Relaxed structures: CsF

Biaxial strain was applied to CsF in the (001) plane. Positive strain is tensile. The atoms and the rest of the lattice relaxed, so that the only stress is the imposed one.

CsF (Fm-3m), relaxed in vdW-DF2 (SIESTA):
{"group": "Fm-3m", "cell": {"a": 6.085}, "sites": [["Cs", "4a", 0, 0, 0], ["F", "4b", 0, 0, 0.5]]}

CsF (Fm-3m), +0.75% biaxial strain in the (001) plane, relaxed in r2SCAN (VASP):
{"group": "I4/mmm", "cell": {"a": 4.284, "c": 5.992}, "sites": [["Cs", "2a", 0, 0, 0], ["F", "2b", 0, 0, 0.5]]}

CsF (Fm-3m), +0.75% biaxial strain in the (001) plane, relaxed in PBEsol (Quantum ESPRESSO):
{"group": "I4/mmm", "cell": {"a": 4.235, "c": 5.919}, "sites": [["Cs", "2a", 0, 0, 0], ["F", "2b", 0, 0, 0.5]]}

CsF (Fm-3m), +0.75% biaxial strain in the (001) plane, relaxed in vdW-DF2 (SIESTA):
{"group": "I4/mmm", "cell": {"a": 4.336, "c": 6.063}, "sites": [["Cs", "2a", 0, 0, 0], ["F", "2b", 0, 0, 0.5]]}

CsF (Fm-3m), +1.5% biaxial strain in the (001) plane, relaxed in r2SCAN (VASP):
{"group": "I4/mmm", "cell": {"a": 4.316, "c": 5.971}, "sites": [["Cs", "2a", 0, 0, 0], ["F", "2b", 0, 0, 0.5]]}

CsF (Fm-3m), +1.5% biaxial strain in the (001) plane, relaxed in vdW-DF2 (SIESTA):
{"group": "I4/mmm", "cell": {"a": 4.368, "c": 6.036}, "sites": [["Cs", "2a", 0, 0, 0], ["F", "2b", 0, 0, 0.5]]}

CsF (Fm-3m), +2.25% biaxial strain in the (001) plane, relaxed in r2SCAN (VASP):
{"group": "I4/mmm", "cell": {"a": 4.348, "c": 5.95}, "sites": [["Cs", "2a", 0, 0, 0], ["F", "2b", 0, 0, 0.5]]}

CsF (Fm-3m), +2.25% biaxial strain in the (001) plane, relaxed in PBEsol (Quantum ESPRESSO):
{"group": "I4/mmm", "cell": {"a": 4.298, "c": 5.871}, "sites": [["Cs", "2a", 0, 0, 0], ["F", "2b", 0, 0, 0.5]]}

CsF (Fm-3m), +2.25% biaxial strain in the (001) plane, relaxed in WC (ABINIT):
{"group": "I4/mmm", "cell": {"a": 4.326, "c": 5.91}, "sites": [["Cs", "2a", 0, 0, 0], ["F", "2b", 0, 0, 0.5]]}

CsF (Fm-3m), +2.25% biaxial strain in the (001) plane, relaxed in vdW-DF2 (SIESTA):
{"group": "I4/mmm", "cell": {"a": 4.4, "c": 6.01}, "sites": [["Cs", "2a", 0, 0, 0], ["F", "2b", 0, 0, 0.5]]}

CsF (Fm-3m), +2.25% biaxial strain in the (001) plane, other dimensions held, relaxed in r2SCAN (VASP):
{"group": "I4/mmm", "cell": {"a": 4.348, "c": 6.014}, "sites": [["Cs", "2a", 0, 0, 0], ["F", "2b", 0, 0, 0.5]]}

CsF (Fm-3m), +2.25% biaxial strain in the (001) plane, other dimensions held, relaxed in PBEsol (Quantum ESPRESSO):
{"group": "I4/mmm", "cell": {"a": 4.298, "c": 5.944}, "sites": [["Cs", "2a", 0, 0, 0], ["F", "2b", 0, 0, 0.5]]}

CsF (Fm-3m), +2.25% biaxial strain in the (001) plane, other dimensions held, relaxed in vdW-DF2 (SIESTA):
{"group": "I4/mmm", "cell": {"a": 4.4, "c": 6.086}, "sites": [["Cs", "2a", 0, 0, 0], ["F", "2b", 0, 0, 0.5]]}
